Computed properties of Sn3MgSe2Te2 (R3m)

Sn3MgSe2Te2 was built from Pb3CdSe2Te2 (R3m; itself made from PbTe by substitution) by replacing Cd by Mg, then replacing Pb by Sn.

PBEsol: plane-wave DFT (our DFT code), gave the structure
r2SCANh+SOC: hybrid DFT (our DFT code), relaxed for itself
PET-OMat-S: machine-learned potential, relaxed for itself
r2SCAN: meta-GGA DFT (VASP), relaxed for itself

Computing times, on virtual CPUs of a shared AMD EPYC server
Method | k-points | One run
PBEsol (our DFT code) | 10×10×10 | 3.1 min on 1 CPU
MS-B86bl (VASP) | 10×10×10 | not given
r2SCAN (VASP) | 10×10×10 | not given
HSE06 (our DFT code) | 6×6×6 | 1.8 min on 8 CPUs
r2SCANh+SOC (our DFT code) | 4×4×4 | 5.1 min on 16 CPUs
PET-OMat-S | n/a | under 1 s on 1 CPU
One run is the wall time to compute the 8-atom cell from scratch, at fixed geometry with those k-points, plus any analysis of its bands, orbitals and charges, which differs between methods. Semilocal runs correct the energies, forces and stresses of r2SCANh+SOC (our DFT code) for a coarse k-mesh, and a single run's time leaves them out.

r2SCANh is a global hybrid on r2SCAN.

Property | Method and value
Band gap (eV) | PBEsol gives 0.00, r2SCAN gives 0.21
Formation energy (eV/atom) | PBEsol gives −0.505, PET-OMat-S gives −0.507, r2SCAN gives −0.518
Volume per atom (Å³) | PBEsol gives 27.42, r2SCANh+SOC gives 29.16, PET-OMat-S gives 29.02, r2SCAN gives 28.65
Bulk modulus (GPa) | PET-OMat-S gives 32

It has no band gap in PBEsol. Local-orbital optB88-vdW in the program CP2K has no result, as it failed a test of convergence.

At 0 K, PET-OMat-S finds no imaginary vibration in a supercell of 32 atoms.

data_Sn3MgSe2Te2
_symmetry_space_group_name_H-M 'R3m'
_symmetry_Int_Tables_number 160
_cell_length_a 4.268
_cell_length_b 4.268
_cell_length_c 41.719
_cell_angle_alpha 90
_cell_angle_beta 90
_cell_angle_gamma 120
loop_
_atom_site_label
_atom_site_fract_x
_atom_site_fract_y
_atom_site_fract_z
Se1 0 0 0.2565
Se2 0 0 0.7492
Mg1 0 0 0.6209
Te1 0 0 0.9962
Te2 0 0 0.5017
Sn1 0 0 0.8794
Sn2 0 0 0.1212
Sn3 0 0 0.3748

Mg has 3 Se at 2.79 and 3 Te at 3.02 Å; Sn has 3 Se at 2.95 to 3.07 and 3 Te at 3.08 to 3.15 Å.